Relaxed structures: HfTi3O8

Biaxial strain was applied to HfTi3O8 in the (100) plane. Positive strain is tensile. Indices refer to the conventional cell of the ordered crystal (C2/m). On the tetragonal axes of the simpler crystal in which Ti and Hf aren't told apart, (100) is of the type {100}. The atoms and the rest of the lattice relaxed, so that the only stress is the imposed one.

HfTi3O8 (C2/m), +1% biaxial strain in the (100) plane, relaxed in PBEsol (GPAW):
{"group": "C2/m", "cell": {"a": 9.162, "b": 6.105, "c": 4.713, "beta": 90.42}, "sites": [["Hf", "2b", 0, 0.5, 0], ["O", "4i", 0.1504, 0.5, 0.6739], ["O", "4i", 0.1536, 0, 0.6963], ["O", "8j", 0.1023, 0.2363, 0.1953], ["Ti", "2a", 0, 0, 0], ["Ti", "4f", 0.25, 0.25, 0.5]]}

HfTi3O8 (C2/m), +2% biaxial strain in the (100) plane, relaxed in PBEsol (GPAW):
{"group": "C2/m", "cell": {"a": 9.047, "b": 6.165, "c": 4.76, "beta": 90.45}, "sites": [["Hf", "2b", 0, 0.5, 0], ["O", "4i", 0.1489, 0.5, 0.6706], ["O", "4i", 0.1524, 0, 0.6937], ["O", "8j", 0.1035, 0.2365, 0.1923], ["Ti", "2a", 0, 0, 0], ["Ti", "4f", 0.25, 0.25, 0.5]]}

HfTi3O8 (C2/m), +3% biaxial strain in the (100) plane, relaxed in PBEsol (GPAW):
{"group": "C2/m", "cell": {"a": 8.936, "b": 6.226, "c": 4.806, "beta": 90.49}, "sites": [["Hf", "2b", 0, 0.5, 0], ["O", "4i", 0.148, 0.5, 0.6685], ["O", "4i", 0.1516, 0, 0.6922], ["O", "8j", 0.1042, 0.2367, 0.1904], ["Ti", "2a", 0, 0, 0], ["Ti", "4f", 0.25, 0.25, 0.5]]}

HfTi3O8 (C2/m), +3% biaxial strain in the (100) plane, other dimensions held, relaxed in PBEsol (GPAW):
{"group": "C2/m", "cell": {"a": 9.284, "b": 6.226, "c": 4.806, "beta": 90.41}, "sites": [["Hf", "2b", 0, 0.5, 0], ["O", "4i", 0.1519, 0.5, 0.6753], ["O", "4i", 0.1554, 0, 0.6948], ["O", "8j", 0.1005, 0.2367, 0.1947], ["Ti", "2a", 0, 0, 0], ["Ti", "4f", 0.25, 0.25, 0.5]]}
